Relaxed structures: MnFeNi2

Films of MnFeNi2 with (11-20) faces were cut to different thicknesses. Each has the bulk's composition, and bare surfaces. The in-plane lattice was held at the bulk's, and all atoms relaxed.

MnFeNi2 (R3m), spin-polarized, relaxed in r2SCAN (doubtful):
{"group": "R3m", "cell": {"a": 2.587, "c": 24.403}, "sites": [["Fe", "3a", 0, 0, 0.0023], ["Mn", "3a", 0, 0, 0.2484], ["Ni", "3a", 0, 0, 0.499], ["Ni", "3a", 0, 0, 0.7503]]}

The (11-20) surface of MnFeNi2 (R3m), 3.7 Å film, spin-polarized, relaxed in PBEsol:
12
Lattice="8.1284 -0.0001 0 -0.7307 4.1576 0 0 0 15.436" pbc="T T F"
Mn 1.927 0.984 6.241
Fe 7.698 2.176 6.484
Ni 5.54 3.151 6.58
Ni 3.343 4.086 6.572
Fe 0.028 0.105 7.718
Ni 5.921 1.091 7.718
Ni 3.652 1.984 7.718
Mn 1.47 3.05 7.718
Ni 5.54 3.151 8.856
Ni 3.343 4.086 8.864
Fe 7.698 2.176 8.952
Mn 1.927 0.984 9.195

The (11-20) surface of MnFeNi2 (R3m), 3.7 Å film, spin-polarized, relaxed in r2SCAN:
12
Lattice="8.2689 -0.063 0 -0.7756 4.4128 0 0 0 15.436" pbc="T T F"
Mn 1.986 1.036 6.27
Fe 7.723 2.183 6.498
Ni 5.607 3.317 6.609
Ni 3.406 4.326 6.597
Fe 0.008 0.096 7.718
Ni 5.98 1.133 7.718
Ni 3.748 2.082 7.718
Mn 1.53 3.24 7.718
Ni 5.607 3.317 8.827
Ni 3.406 4.326 8.839
Fe 7.723 2.183 8.938
Mn 1.986 1.036 9.166

The (11-20) surface of MnFeNi2 (R3m), 4.9 Å film, spin-polarized, relaxed in PBEsol (doubtful):
16
Lattice="8.1284 -0.0001 0 -0.7307 4.1576 0 0 0 16.654" pbc="T T F"
Mn 1.92 1.049 6.464
Fe 7.693 2.081 6.534
Ni 3.352 4.14 6.55
Ni 5.548 3.119 6.57
Mn 1.489 3.13 7.566
Ni 5.914 1.053 7.676
Ni 3.69 2.063 7.694
Fe 7.382 4.153 7.7
Fe 7.747 2.075 8.954
Ni 5.549 3.132 8.978
Ni 3.324 4.142 8.96
Mn 1.854 1.051 9.088
Fe 8.058 0.002 10.12
Ni 5.914 1.04 10.084
Ni 3.717 2.061 10.104
Mn 1.555 3.128 10.19

The (11-20) surface of MnFeNi2 (R3m), 4.9 Å film, spin-polarized, relaxed in r2SCAN (doubtful):
16
Lattice="8.2689 -0.063 0 -0.7756 4.4128 0 0 0 16.654" pbc="T T F"
Mn 1.971 1.025 6.145
Fe 7.747 2.196 6.418
Ni 5.607 3.312 6.648
Ni 3.42 4.329 6.647
Fe 8.236 0.032 7.627
Ni 3.751 2.096 7.614
Mn 1.516 3.229 7.622
Ni 5.995 1.116 7.658
Mn 1.903 1.022 9.032
Fe 7.848 2.239 9.027
Ni 5.607 3.323 8.996
Ni 3.363 4.303 9.04
Ni 5.995 1.106 10.006
Ni 3.808 2.122 10.007
Fe 8.135 -0.01 10.236
Mn 1.583 3.231 10.509

The (11-20) surface of MnFeNi2 (R3m), 6.1 Å film, spin-polarized, relaxed in PBEsol (doubtful):
20
Lattice="8.1284 -0.0001 0 -0.7307 4.1576 0 0 0 17.872" pbc="T T F"
Mn 1.916 1.043 6.407
Fe 7.698 2.108 6.512
Ni 5.54 3.135 6.568
Ni 3.345 4.118 6.575
Ni 5.922 1.066 7.671
Ni 3.692 2.049 7.695
Mn 1.491 3.119 7.662
Fe 7.376 4.157 7.686
Mn 1.827 1.009 8.936
Fe -0.328 2.094 8.936
Ni 5.56 3.138 8.936
Ni 3.323 4.14 8.936
Ni 5.922 1.066 10.201
Ni 3.692 2.049 10.177
Mn 1.491 3.119 10.21
Fe 7.376 4.157 10.186
Ni 5.54 3.135 11.304
Ni 3.345 4.118 11.297
Fe 7.698 2.108 11.36
Mn 1.916 1.043 11.465

The (11-20) surface of MnFeNi2 (R3m), 6.1 Å film, spin-polarized, relaxed in r2SCAN (doubtful):
20
Lattice="8.2689 -0.063 0 -0.7756 4.4128 0 0 0 17.872" pbc="T T F"
Mn 2.012 1.064 6.095
Fe 7.711 2.132 6.382
Ni 5.605 3.278 6.607
Ni 3.437 4.362 6.59
Mn 1.516 3.252 7.537
Fe 8.227 0.004 7.595
Ni 6.002 1.101 7.691
Ni 3.752 2.117 7.65
Mn 1.91 1.065 8.936
Fe 7.828 2.213 8.936
Ni 5.606 3.299 8.936
Ni 3.35 4.347 8.936
Ni 6.002 1.101 10.181
Ni 3.752 2.117 10.222
Fe 8.227 0.004 10.277
Mn 1.516 3.252 10.335
Ni 5.605 3.278 11.265
Ni 3.437 4.362 11.282
Fe 7.711 2.132 11.49
Mn 2.012 1.064 11.777

The (11-20) surface of MnFeNi2 (R3m), 7.3 Å film, spin-polarized, relaxed in PBEsol (doubtful):
24
Lattice="8.1284 -0.0001 0 -0.7307 4.1576 0 0 0 19.09" pbc="T T F"
Mn 1.925 1.05 6.429
Fe 7.678 2.079 6.522
Ni 3.354 4.138 6.549
Ni 5.545 3.128 6.569
Mn 1.487 3.111 7.568
Ni 5.909 1.051 7.694
Ni 3.699 2.064 7.703
Fe 7.384 4.152 7.694
Fe -0.327 2.096 8.913
Ni 5.57 3.139 8.949
Ni 3.307 4.137 8.937
Mn 1.822 1.036 8.954
Ni 5.936 1.061 10.141
Mn 1.456 3.115 10.136
Fe 0.039 0.017 10.177
Ni 3.672 2.058 10.153
Fe 7.749 2.074 11.396
Ni 5.544 3.13 11.396
Ni 3.334 4.143 11.387
Mn 1.852 1.032 11.522
Ni 5.911 1.049 12.521
Ni 3.719 2.06 12.541
Fe 8.043 0 12.568
Mn 1.56 3.129 12.661

The (11-20) surface of MnFeNi2 (R3m), 7.3 Å film, spin-polarized, relaxed in r2SCAN (doubtful):
24
Lattice="8.2689 -0.063 0 -0.7756 4.4128 0 0 0 19.09" pbc="T T F"
Mn 2.009 1.063 6.028
Fe 7.713 2.123 6.346
Ni 5.605 3.272 6.599
Ni 3.437 4.372 6.582
Fe 8.233 -0.007 7.545
Mn 1.515 3.249 7.46
Ni 3.756 2.117 7.627
Ni 6.005 1.098 7.706
Mn 1.908 1.068 8.85
Fe 7.828 2.208 8.894
Ni 5.606 3.303 8.932
Ni 3.36 4.343 8.938
Fe 8.216 0.002 10.196
Ni 5.994 1.097 10.158
Ni 3.748 2.137 10.152
Mn 1.521 3.274 10.24
Ni 5.617 3.305 11.384
Fe 7.845 2.2 11.545
Ni 3.369 4.324 11.463
Mn 1.903 1.042 11.63
Ni 5.993 1.066 12.491
Ni 3.825 2.166 12.508
Fe 7.325 4.33 12.744
Mn 1.622 3.269 13.062
